Relaxed structures: SrRu2O6

The amount of In in SrRu2O6 was varied, by putting it in place of one Ru atom in cells of 27 and 18 atoms. In each cell the atoms and the lattice relaxed.

SrRu2O6 (P-31m), relaxed in LDA (VASP):
{"group": "P-31m", "cell": {"a": 5.22, "c": 4.967}, "sites": [["O", "6k", 0, 0.3839, 0.2961], ["Ru", "2d", "1/3", "2/3", 0.5], ["Sr", "1a", 0, 0, 0]]}

SrRu2O6 (P-31m), relaxed in MS1 (VASP) (doubtful: a missing or small moment may come from starting with too little spin, or none):
{"group": "P-31m", "cell": {"a": 5.278, "c": 5.181}, "sites": [["O", "6k", 0, 0.384, 0.3015], ["Ru", "2d", "1/3", "2/3", 0.5], ["Sr", "1a", 0, 0, 0]]}

In substituting for Ru in SrRu2O6 (P-31m), 16.7% In, spin-polarized, relaxed in r2SCAN (our DFT code) (doubtful: the cells may be in different spin or electronic states, so their differences needn't come from the stated change):
{"group": "R32", "cell": {"a": 9.133, "c": 15.693}, "sites": [["In", "3b", 0, 0, 0.5], ["O", "18f", 0.0698, 0.2019, 0.2339], ["O", "18f", 0.0779, 0.2274, 0.5726], ["O", "18f", 0.0891, 0.2072, 0.898], ["Ru", "6c", 0, 0, 0.1651], ["Ru", "9e", 0, 0.3366, 0.5], ["Sr", "9d", 0, 0.6605, 0]]}

In substituting for Ru in SrRu2O6 (P-31m), 16.7% In, spin-polarized, relaxed in PBEsol (our DFT code) (doubtful: the cells may be in different spin or electronic states, so their differences needn't come from the stated change):
{"group": "R32", "cell": {"a": 9.15, "c": 15.372}, "sites": [["In", "3b", 0, 0, 0.5], ["O", "18f", 0.0704, 0.2025, 0.2338], ["O", "18f", 0.0765, 0.2266, 0.575], ["O", "18f", 0.0852, 0.2056, 0.8973], ["Ru", "6c", 0, 0, 0.1665], ["Ru", "9e", 0, 0.3359, 0.5], ["Sr", "9d", 0, 0.6616, 0]]}

In substituting for Ru in SrRu2O6 (P-31m), 16.7% In, spin-polarized, relaxed in LDA (VASP):
{"group": "R32", "cell": {"a": 9.12, "c": 14.923}, "sites": [["In", "3b", 0, 0, 0.5], ["O", "18f", 0.0705, 0.2028, 0.2346], ["O", "18f", 0.0733, 0.2246, 0.5773], ["O", "18f", 0.0836, 0.2052, 0.8983], ["Ru", "6c", 0, 0, 0.167], ["Ru", "9e", 0, 0.3356, 0.5], ["Sr", "9d", 0, 0.6616, 0]]}

In substituting for Ru in SrRu2O6 (P-31m), 16.7% In, spin-polarized, relaxed in r2SCAN+D3(BJ) (our DFT code) (doubtful: the cells may be in different spin or electronic states, so their differences needn't come from the stated change):
{"group": "R32", "cell": {"a": 9.121, "c": 15.554}, "sites": [["In", "3b", 0, 0, 0.5], ["O", "18f", 0.0697, 0.2017, 0.2344], ["O", "18f", 0.0776, 0.2272, 0.5733], ["O", "18f", 0.0892, 0.2073, 0.8987], ["Ru", "6c", 0, 0, 0.1649], ["Ru", "9e", 0, 0.3366, 0.5], ["Sr", "9d", 0, 0.6598, 0]]}

In substituting for Ru in SrRu2O6 (P-31m), 16.7% In, spin-polarized, relaxed in MS1 (VASP) (doubtful: the cells may be in different spin or electronic states, so their differences needn't come from the stated change):
{"group": "R32", "cell": {"a": 9.18, "c": 15.87}, "sites": [["In", "3a", 0, 0, 0], ["O", "18f", 0.0688, 0.2015, 0.7339], ["O", "18f", 0.0792, 0.2281, 0.0718], ["O", "18f", 0.0884, 0.2067, 0.3973], ["Ru", "6c", 0, 0, 0.3343], ["Ru", "9d", 0, 0.3367, 0], ["Sr", "9e", 0, 0.6617, 0.5]]}
